Trigonal Ba2AgAl from first principles

Ba2AgAl was derived from Ba2PtAl (R3m) by replacing Pt by Ag.

We optimised the atoms and lattice with plane-wave r2SCAN, keeping the symmetry. For comparison we relaxed it with the hybrid HSE06, PBEsol and the machine-learned potential MACE-MPA-0.

Computing times, on virtual CPUs of a shared AMD EPYC server
Method | k-points | One run
r2SCAN | 10×10×10 | 1.7 min on 1 CPU
PBEsol | 10×10×10 | 56 s on 1 CPU
r2SCAN+rVV10 | 10×10×10 | 2.1 min on 2 CPUs
HISS | 8×8×8 | 50 s on 8 CPUs
HSE06 | 8×8×8 | 54 s on 8 CPUs
MACE-MPA-0 | n/a | under 1 s on 1 CPU
One run is the wall time to compute the 4-atom cell from scratch, at fixed geometry with those k-points, plus any analysis of its bands, orbitals and charges, which differs between methods.

The Fermi velocity is from interpolated bands, which at times puts it 10 to 20% too low. HSE06 tends to make a metal's bands too wide and its moments too large, so a GGA is often nearer to measurement. The density of states is a broadened average over interpolated bands, and can be 20% or more from the value at the Fermi level itself.

The crystal is trigonal (R3m). Its primitive cell in POSCAR format:
Ba2AgAl
1.0
2.3781 4.119 0
-2.3781 4.119 0
0 -2.746 8.8436
Al Ba Ag
1 2 1
Direct
0.2484 0.2484 0.7453
0.9967 0.9967 0.99
0.8335 0.8335 0.5004
0.5817 0.5817 0.7452

Formation energy (eV/atom): r2SCAN gives −0.216, HSE06 gives −0.207, PBEsol gives −0.193, MACE-MPA-0 gives −0.200
Volume per atom (Å³): r2SCAN gives 43.31, HSE06 gives 43.49, PBEsol gives 39.98, MACE-MPA-0 gives 44.04
Bulk modulus (GPa): MACE-MPA-0 gives 14
Density of states at E_F (states/eV per atom): r2SCAN gives 0.76, HSE06 gives 0.56, PBEsol gives 0.79
Mean Fermi velocity (10⁵ m/s): r2SCAN gives 2.7, HSE06 gives 3.5, PBEsol gives 2.7

It has no band gap in r2SCAN, and the states at the Fermi level are mainly Al p and Ba d. It has none in HISS or HSE06 either.

At 0 K, MACE-MPA-0 finds no imaginary vibration in a supercell of 16 atoms.